Relaxed structures: Cu2Sb2O2SSe

In Cu2Sb2O2SSe, a fraction x of the Sb atoms was replaced by La. Every composition used one cell of 16 atoms with 4 of these sites, and the atoms and the lattice relaxed.

Cu2Sb2O2SSe (P4mm), relaxed in HSE06 (VASP):
{"group": "P4mm", "cell": {"a": 3.784, "c": 8.762}, "sites": [["Cu", "2c", 0, 0.5, 0.6602], ["O", "2c", 0, 0.5, 0.1416], ["S", "1a", 0, 0, 0.8212], ["Sb", "1a", 0, 0, 0.2856], ["Sb", "1b", 0.5, 0.5, 0.009], ["Se", "1b", 0.5, 0.5, 0.4634]]}

Cu2Sb2O2SSe (P4mm), relaxed in PBEsol (VASP):
{"group": "P4mm", "cell": {"a": 3.767, "c": 8.669}, "sites": [["Cu", "2c", 0, 0.5, 0.6615], ["O", "2c", 0, 0.5, 0.141], ["S", "1b", 0.5, 0.5, 0.8192], ["Sb", "1a", 0, 0, 0.0038], ["Sb", "1b", 0.5, 0.5, 0.2871], ["Se", "1a", 0, 0, 0.468]]}

Cu2Sb2O2SSe (P4mm), relaxed in r2SCAN (VASP):
{"group": "P4mm", "cell": {"a": 3.783, "c": 8.816}, "sites": [["Cu", "2c", 0, 0.5, 0.6608], ["O", "2c", 0, 0.5, 0.1413], ["S", "1b", 0.5, 0.5, 0.8164], ["Sb", "1a", 0, 0, 0.0094], ["Sb", "1b", 0.5, 0.5, 0.2863], ["Se", "1a", 0, 0, 0.4667]]}

Cu4LaSb3O4S2Se2 (I4mm), relaxed in PBEsol (VASP):
{"group": "I4mm", "cell": {"a": 5.383, "c": 17.401}, "sites": [["Cu", "8c", 0.2462, 0.2462, 0.3294], ["La", "2a", 0, 0, 0.9868], ["O", "8c", 0.244, 0.244, 0.5735], ["S", "4b", 0, 0.5, 0.4079], ["Sb", "2a", 0, 0, 0.5115], ["Sb", "4b", 0, 0.5, 0.1422], ["Se", "2a", 0, 0, 0.2345], ["Se", "2a", 0, 0, 0.7385]]}

Cu4LaSb3O4S2Se2 (I4mm), relaxed in r2SCAN (VASP):
{"group": "I4mm", "cell": {"a": 5.414, "c": 17.701}, "sites": [["Cu", "8c", 0.2445, 0.2445, 0.3287], ["La", "2a", 0, 0, 0.9864], ["O", "8c", 0.2426, 0.2426, 0.5741], ["S", "4b", 0, 0.5, 0.4073], ["Sb", "2a", 0, 0, 0.5147], ["Sb", "4b", 0, 0.5, 0.1409], ["Se", "2a", 0, 0, 0.2342], ["Se", "2a", 0, 0, 0.74]]}

Cu2LaSbO2SSe (Imm2), relaxed in PBEsol (VASP):
{"group": "Imm2", "cell": {"a": 5.448, "b": 5.477, "c": 17.323}, "sites": [["Cu", "8e", 0.2441, 0.2482, 0.6699], ["La", "2a", 0, 0, 0.0123], ["La", "2b", 0, 0.5, 0.345], ["O", "8e", 0.2496, 0.237, 0.4288], ["S", "2b", 0, 0.5, 0.0944], ["S", "2b", 0, 0.5, 0.5921], ["Sb", "2a", 0, 0, 0.4891], ["Sb", "2b", 0, 0.5, 0.8672], ["Se", "2a", 0, 0, 0.2592], ["Se", "2a", 0, 0, 0.7626]]}

Cu2LaSbO2SSe (Imm2), relaxed in r2SCAN (VASP):
{"group": "Imm2", "cell": {"a": 5.477, "b": 5.521, "c": 17.671}, "sites": [["Cu", "8e", 0.2413, 0.2483, 0.6701], ["La", "2a", 0, 0, 0.0127], ["La", "2b", 0, 0.5, 0.3445], ["O", "8e", 0.2497, 0.234, 0.4288], ["S", "2b", 0, 0.5, 0.0959], ["S", "2b", 0, 0.5, 0.5922], ["Sb", "2a", 0, 0, 0.4863], ["Sb", "2b", 0, 0.5, 0.87], ["Se", "2a", 0, 0, 0.2578], ["Se", "2a", 0, 0, 0.7622]]}

Cu4La3SbO4S2Se2 (I4mm), relaxed in PBEsol (VASP):
{"group": "I4mm", "cell": {"a": 5.537, "c": 17.18}, "sites": [["Cu", "8c", 0.2456, 0.2456, 0.83], ["La", "2a", 0, 0, 0.15], ["La", "4b", 0, 0.5, 0.4943], ["O", "8c", 0.2429, 0.2429, 0.5726], ["S", "2a", 0, 0, 0.407], ["S", "2a", 0, 0, 0.9115], ["Sb", "2a", 0, 0, 0.6299], ["Se", "4b", 0, 0.5, 0.2429]]}

Cu4La3SbO4S2Se2 (I4mm), relaxed in r2SCAN (VASP):
{"group": "I4mm", "cell": {"a": 5.584, "c": 17.511}, "sites": [["Cu", "8c", 0.2429, 0.2429, 0.8295], ["La", "2a", 0, 0, 0.1496], ["La", "4b", 0, 0.5, 0.495], ["O", "8c", 0.2412, 0.2412, 0.5725], ["S", "2a", 0, 0, 0.4065], ["S", "2a", 0, 0, 0.9126], ["Sb", "2a", 0, 0, 0.6271], ["Se", "4b", 0, 0.5, 0.2446]]}

Cu2La2O2SSe (P4mm), relaxed in HSE06 (VASP):
{"group": "P4mm", "cell": {"a": 4.017, "c": 8.708}, "sites": [["Cu", "2c", 0, 0.5, 0.6595], ["La", "1a", 0, 0, 0.0009], ["La", "1b", 0.5, 0.5, 0.285], ["O", "2c", 0, 0.5, 0.1426], ["S", "1b", 0.5, 0.5, 0.8118], ["Se", "1a", 0, 0, 0.4811]]}

Cu2La2O2SSe (P4mm), relaxed in PBEsol (VASP):
{"group": "P4mm", "cell": {"a": 3.975, "c": 8.533}, "sites": [["Cu", "2c", 0, 0.5, 0.6605], ["La", "1a", 0, 0, 0.9963], ["La", "1b", 0.5, 0.5, 0.2889], ["O", "2c", 0, 0.5, 0.1425], ["S", "1b", 0.5, 0.5, 0.8101], ["Se", "1a", 0, 0, 0.4817]]}

Cu2La2O2SSe (P4mm), relaxed in r2SCAN (VASP):
{"group": "P4mm", "cell": {"a": 4.015, "c": 8.687}, "sites": [["Cu", "2c", 0, 0.5, 0.6609], ["La", "1a", 0, 0, 0.9986], ["La", "1b", 0.5, 0.5, 0.2866], ["O", "2c", 0, 0.5, 0.1423], ["S", "1b", 0.5, 0.5, 0.8086], ["Se", "1a", 0, 0, 0.4831]]}
